Relaxed structures: Sn2STe

Biaxial strain was applied to a sheet of Sn2STe in its plane. Positive strain is tensile. Only the atoms relaxed in the strained cells.

A sheet of Sn2STe, unstable to distortion according to a learned potential, relaxed in PBE (VASP):
4
Lattice="-4.3932 0 0 0 -4.3932 0 0 0 15.8649" pbc="T T F"
S -2.197 -2.197 6.622
Sn 0 0 6.565
Sn -2.197 -2.197 9.188
Te 0 0 9.477

A sheet of Sn2STe, unstable to distortion according to a learned potential, relaxed in LAK (VASP):
4
Lattice="-4.4746 0 0 0 -4.4746 0 0 0 15.8649" pbc="T T F"
Sn 0 0 6.508
S -2.237 -2.237 6.688
Sn -2.237 -2.237 9.244
Te 0 0 9.412

A sheet of Sn2STe, +1% biaxial strain in its plane, relaxed in PBE (VASP):
4
Lattice="-4.4364 0 0 0 -4.4364 0 0 0 15.8649" pbc="T T F"
S -2.218 -2.218 6.626
Sn 0 0 6.569
Sn -2.218 -2.218 9.188
Te 0 0 9.469

A sheet of Sn2STe, +1% biaxial strain in its plane, relaxed in LAK (VASP):
4
Lattice="-4.5192 0 0 0 -4.5192 0 0 0 15.8649" pbc="T T F"
Sn 0 0 6.514
S -2.26 -2.26 6.689
Sn -2.26 -2.26 9.24
Te 0 0 9.409

A sheet of Sn2STe, +2% biaxial strain in its plane, relaxed in PBE (VASP):
4
Lattice="-4.4803 0 0 0 -4.4803 0 0 0 15.8649" pbc="T T F"
S -2.24 -2.24 6.63
Sn 0 0 6.573
Sn -2.24 -2.24 9.187
Te 0 0 9.463

A sheet of Sn2STe, +2% biaxial strain in its plane, relaxed in LAK (VASP):
4
Lattice="-4.564 0 0 0 -4.564 0 0 0 15.8649" pbc="T T F"
Sn 0 0 6.52
S -2.282 -2.282 6.69
Sn -2.282 -2.282 9.235
Te 0 0 9.407

A sheet of Sn2STe, +4% biaxial strain in its plane, relaxed in PBE (VASP):
4
Lattice="-4.5682 0 0 0 -4.5682 0 0 0 15.8649" pbc="T T F"
S -2.284 -2.284 6.635
Sn 0 0 6.582
Sn -2.284 -2.284 9.181
Te 0 0 9.454

A sheet of Sn2STe, +4% biaxial strain in its plane, relaxed in LAK (VASP):
4
Lattice="-4.6535 0 0 0 -4.6535 0 0 0 15.8649" pbc="T T F"
Sn 0 0 6.534
S -2.327 -2.327 6.691
Sn -2.327 -2.327 9.222
Te 0 0 9.404
